Relaxed structures: Ag2ZnSiSSe3

Biaxial strain was applied to Ag2ZnSiSSe3 in the (001) plane. Positive strain is tensile. Indices refer to the conventional cell of the ordered crystal (Cm). The atoms and the rest of the lattice relaxed, so that the only stress is the imposed one.

Ag2ZnSiSSe3 (Cm), relaxed in r2SCAN (VASP):
{"group": "Cm", "cell": {"a": 10.835, "b": 8.24, "c": 8.355, "beta": 90.61}, "sites": [["Ag", "2a", 0.2368, 0, 0.7489], ["Ag", "2a", 0.241, 0.5, 0.2697], ["Ag", "4b", 0.4994, 0.2366, 0.4973], ["S", "2a", 0.1168, 0, 0.0224], ["S", "2a", 0.1404, 0.5, 0.5421], ["Se", "2a", 0.1188, 0.5, 0.9781], ["Se", "2a", 0.1319, 0, 0.4572], ["Se", "4b", 0.3651, 0.2253, 0.2333], ["Se", "4b", 0.3673, 0.2735, 0.7588], ["Si", "2a", 0.2415, 0, 0.2315], ["Si", "2a", 0.2454, 0.5, 0.7533], ["Zn", "4b", 0.4948, 0.2563, 0.9989]]}

Ag2ZnSiSSe3 (Cm), relaxed in PBEsol (VASP):
{"group": "Cm", "cell": {"a": 10.884, "b": 8.151, "c": 8.192, "beta": 90.63}, "sites": [["Ag", "2a", 0.2364, 0, 0.7573], ["Ag", "2a", 0.2405, 0.5, 0.2612], ["Ag", "4b", 0.0022, 0.2633, 0.4983], ["S", "2a", 0.1163, 0, 0.0212], ["S", "2a", 0.1396, 0.5, 0.533], ["Se", "2a", 0.1171, 0.5, 0.9784], ["Se", "2a", 0.1314, 0, 0.4656], ["Se", "4b", 0.3657, 0.2287, 0.2373], ["Se", "4b", 0.3668, 0.2698, 0.7551], ["Si", "2a", 0.242, 0, 0.2349], ["Si", "2a", 0.2451, 0.5, 0.7496], ["Zn", "4b", 0.4942, 0.2573, 0.9986]]}

Ag2ZnSiSSe3 (Cm), -2.4% biaxial strain in the (001) plane, relaxed in r2SCAN (VASP):
{"group": "Cm", "cell": {"a": 10.575, "b": 8.042, "c": 8.647, "beta": 91.84}, "sites": [["Ag", "2a", 0.2377, 0, 0.7834], ["Ag", "2a", 0.2745, 0.5, 0.3478], ["Ag", "4b", 0.4885, 0.2626, 0.4787], ["S", "2a", 0.1095, 0, 0.0274], ["S", "2a", 0.1186, 0.5, 0.5529], ["Se", "2a", 0.1292, 0.5, 0.9812], ["Se", "2a", 0.1549, 0, 0.4615], ["Se", "4b", 0.3638, 0.2315, 0.2131], ["Se", "4b", 0.3671, 0.2734, 0.7457], ["Si", "2a", 0.2357, 0.5, 0.7529], ["Si", "2a", 0.2406, 0, 0.2294], ["Zn", "4b", 0.4931, 0.2493, 0.9841]]}

Ag2ZnSiSSe3 (Cm), -2.4% biaxial strain in the (001) plane, relaxed in PBEsol (VASP):
{"group": "Cm", "cell": {"a": 10.622, "b": 7.955, "c": 8.472, "beta": 91.92}, "sites": [["Ag", "2a", 0.2206, 0, 0.6447], ["Ag", "2a", 0.2606, 0.5, 0.212], ["Ag", "4b", 0.0103, 0.2372, 0.524], ["S", "2a", 0.3845, 0, 0.4526], ["S", "2a", 0.3915, 0.5, 0.9751], ["Se", "2a", 0.3468, 0.5, 0.5303], ["Se", "2a", 0.3687, 0, 0.0125], ["Se", "4b", 0.1335, 0.2297, 0.2593], ["Se", "4b", 0.1378, 0.265, 0.7871], ["Si", "2a", 0.2603, 0.5, 0.7681], ["Si", "2a", 0.2654, 0, 0.2485], ["Zn", "4b", 0.0063, 0.2524, 0.0177]]}

Ag2ZnSiSSe3 (Cm), -1.2% biaxial strain in the (001) plane, relaxed in r2SCAN (VASP):
{"group": "Cm", "cell": {"a": 10.705, "b": 8.141, "c": 8.5, "beta": 91.39}, "sites": [["Ag", "2a", 0.2382, 0, 0.7714], ["Ag", "2a", 0.2571, 0.5, 0.3181], ["Ag", "4b", 0.4932, 0.2532, 0.4833], ["S", "2a", 0.112, 0, 0.0256], ["S", "2a", 0.1246, 0.5, 0.5523], ["Se", "2a", 0.1268, 0.5, 0.9837], ["Se", "2a", 0.1465, 0, 0.4614], ["Se", "4b", 0.3642, 0.2285, 0.2196], ["Se", "4b", 0.3675, 0.274, 0.7496], ["Si", "2a", 0.2401, 0.5, 0.7546], ["Si", "2a", 0.241, 0, 0.2302], ["Zn", "4b", 0.4948, 0.2508, 0.9887]]}

Ag2ZnSiSSe3 (Cm), -1.2% biaxial strain in the (001) plane, relaxed in PBEsol (VASP):
{"group": "Cm", "cell": {"a": 10.752, "b": 8.053, "c": 8.298, "beta": 90.68}, "sites": [["Ag", "2a", 0.2351, 0, 0.7606], ["Ag", "2a", 0.2382, 0.5, 0.2694], ["Ag", "4b", 0.499, 0.2389, 0.4947], ["S", "2a", 0.1164, 0, 0.0225], ["S", "2a", 0.1377, 0.5, 0.5372], ["Se", "2a", 0.1205, 0.5, 0.9804], ["Se", "2a", 0.1348, 0, 0.4661], ["Se", "4b", 0.3667, 0.2302, 0.2341], ["Se", "4b", 0.3687, 0.2689, 0.7538], ["Si", "2a", 0.2417, 0, 0.235], ["Si", "2a", 0.2447, 0.5, 0.7503], ["Zn", "4b", 0.494, 0.256, 0.9965]]}

Ag2ZnSiSSe3 (Cm), +1.2% biaxial strain in the (001) plane, relaxed in r2SCAN (VASP):
{"group": "Cm", "cell": {"a": 10.965, "b": 8.339, "c": 8.256, "beta": 90.61}, "sites": [["Ag", "2a", 0.2382, 0, 0.7511], ["Ag", "2a", 0.2433, 0.5, 0.264], ["Ag", "4b", 0.0031, 0.2638, 0.4987], ["S", "2a", 0.1155, 0, 0.0224], ["S", "2a", 0.1412, 0.5, 0.5388], ["Se", "2a", 0.1166, 0.5, 0.9771], ["Se", "2a", 0.131, 0, 0.4591], ["Se", "4b", 0.3639, 0.2236, 0.2352], ["Se", "4b", 0.3656, 0.2747, 0.7582], ["Si", "2a", 0.2413, 0, 0.2319], ["Si", "2a", 0.2455, 0.5, 0.7526], ["Zn", "4b", 0.494, 0.256, 0.9994]]}

Ag2ZnSiSSe3 (Cm), +1.2% biaxial strain in the (001) plane, relaxed in PBEsol (VASP):
{"group": "Cm", "cell": {"a": 11.013, "b": 8.248, "c": 8.096, "beta": 90.61}, "sites": [["Ag", "2a", 0.2572, 0, 0.7421], ["Ag", "2a", 0.2617, 0.5, 0.2434], ["Ag", "4b", 0.495, 0.2362, 0.5004], ["S", "2a", 0.3604, 0, 0.469], ["S", "2a", 0.3844, 0.5, 0.9796], ["Se", "2a", 0.3702, 0.5, 0.5338], ["Se", "2a", 0.3848, 0, 0.0218], ["Se", "4b", 0.1349, 0.229, 0.245], ["Se", "4b", 0.1356, 0.2727, 0.761], ["Si", "2a", 0.2549, 0, 0.2504], ["Si", "2a", 0.2578, 0.5, 0.7654], ["Zn", "4b", 0.0059, 0.2422, 0.0008]]}

Ag2ZnSiSSe3 (Cm), +2.4% biaxial strain in the (001) plane, relaxed in r2SCAN (VASP):
{"group": "Cm", "cell": {"a": 11.095, "b": 8.438, "c": 8.16, "beta": 90.61}, "sites": [["Ag", "2a", 0.2552, 0, 0.7396], ["Ag", "2a", 0.2597, 0.5, 0.2481], ["Ag", "4b", 0.4939, 0.2362, 0.5005], ["S", "2a", 0.359, 0, 0.4633], ["S", "2a", 0.385, 0.5, 0.978], ["Se", "2a", 0.3698, 0.5, 0.5394], ["Se", "2a", 0.3854, 0, 0.0232], ["Se", "4b", 0.136, 0.2237, 0.2424], ["Se", "4b", 0.1374, 0.2777, 0.7634], ["Si", "2a", 0.2547, 0, 0.2475], ["Si", "2a", 0.2584, 0.5, 0.7679], ["Zn", "4b", 0.0062, 0.2431, 0.0003]]}

Ag2ZnSiSSe3 (Cm), +2.4% biaxial strain in the (001) plane, relaxed in PBEsol (VASP):
{"group": "Cm", "cell": {"a": 11.144, "b": 8.346, "c": 8.006, "beta": 90.61}, "sites": [["Ag", "2a", 0.2402, 0, 0.7567], ["Ag", "2a", 0.2446, 0.5, 0.2558], ["Ag", "4b", 0.0078, 0.2636, 0.5001], ["S", "2a", 0.1149, 0, 0.0197], ["S", "2a", 0.1391, 0.5, 0.5296], ["Se", "2a", 0.1137, 0.5, 0.9784], ["Se", "2a", 0.1289, 0, 0.467], ["Se", "4b", 0.3631, 0.2261, 0.2404], ["Se", "4b", 0.3637, 0.2724, 0.7542], ["Si", "2a", 0.2423, 0, 0.2342], ["Si", "2a", 0.2451, 0.5, 0.7498], ["Zn", "4b", 0.4939, 0.2579, 0.9995]]}

Ag2ZnSiSSe3 (Cm), +2.4% biaxial strain in the (001) plane, other dimensions held, relaxed in r2SCAN (VASP):
{"group": "Cm", "cell": {"a": 11.095, "b": 8.438, "c": 8.355, "beta": 90.65}, "sites": [["Ag", "2a", 0.2399, 0, 0.7508], ["Ag", "2a", 0.2435, 0.5, 0.265], ["Ag", "4b", 0.0039, 0.2625, 0.4984], ["S", "2a", 0.1159, 0, 0.0236], ["S", "2a", 0.141, 0.5, 0.5404], ["Se", "2a", 0.1165, 0.5, 0.9761], ["Se", "2a", 0.1325, 0, 0.458], ["Se", "4b", 0.3634, 0.2225, 0.2348], ["Se", "4b", 0.3652, 0.2765, 0.7583], ["Si", "2a", 0.2412, 0, 0.2314], ["Si", "2a", 0.2448, 0.5, 0.7528], ["Zn", "4b", 0.4928, 0.256, 0.9993]]}

Ag2ZnSiSSe3 (Cm), +2.4% biaxial strain in the (001) plane, other dimensions held, relaxed in PBEsol (VASP):
{"group": "Cm", "cell": {"a": 11.144, "b": 8.346, "c": 8.193, "beta": 90.64}, "sites": [["Ag", "2a", 0.2394, 0, 0.756], ["Ag", "2a", 0.2429, 0.5, 0.2597], ["Ag", "4b", 0.0056, 0.2626, 0.4991], ["S", "2a", 0.1161, 0, 0.0209], ["S", "2a", 0.1392, 0.5, 0.5328], ["Se", "2a", 0.1158, 0.5, 0.978], ["Se", "2a", 0.131, 0, 0.465], ["Se", "4b", 0.364, 0.2264, 0.2388], ["Se", "4b", 0.3649, 0.2725, 0.7547], ["Si", "2a", 0.242, 0, 0.2341], ["Si", "2a", 0.2446, 0.5, 0.7498], ["Zn", "4b", 0.493, 0.2574, 0.9991]]}
